Computed properties of Mo5Ag (P2/m)

The starting structure is that of Mo (Im-3m), with 1/6 of the Mo replaced by Ag in one ordered arrangement.

Structure relaxed by PBE in the program VASP. Relaxed separately: the machine-learned potential MACE-MPA-0.

Computing times, on virtual CPUs of a shared server
Method | k-points | One run
PBE (VASP) | 14×9×5 | 2.7 min on 2 CPUs
MACE-MPA-0 | n/a | under 1 s on 1 CPU
One run is the wall time to compute the 6-atom cell from scratch, at fixed geometry with those k-points, plus any analysis of its bands, orbitals and charges, which differs between methods.

The density of states is a broadened average over interpolated bands, and can be 20% or more from the value at the Fermi level itself.

The crystal is monoclinic (P2/m). Its primitive cell in fractional coordinates:
a, b, c = 2.702, 4.495, 7.959 Å; α, β, γ = 90°, 88.11°, 90°
Mo 0.3245 0 0.16
Mo 0.6356 0.5 0.3202
Mo 0.6755 0 0.84
Mo 0.3644 0.5 0.6798
Mo 0 0.5 0
Ag 0 0 0.5

Property | PBE | MACE-MPA-0
Formation energy (eV/atom) | 0.229 | 0.247
Volume per atom (Å³) | 16.10 | 16.05
Bulk modulus (GPa) | n/a | 229
Density of states at E_F (states/eV per atom) | 0.65 | n/a

It has no band gap in PBE, and the states at the Fermi level are mainly Mo d.

At 0 K, MACE-MPA-0 finds no imaginary vibration in a supercell of 48 atoms. In PBE it is unstable against its elements.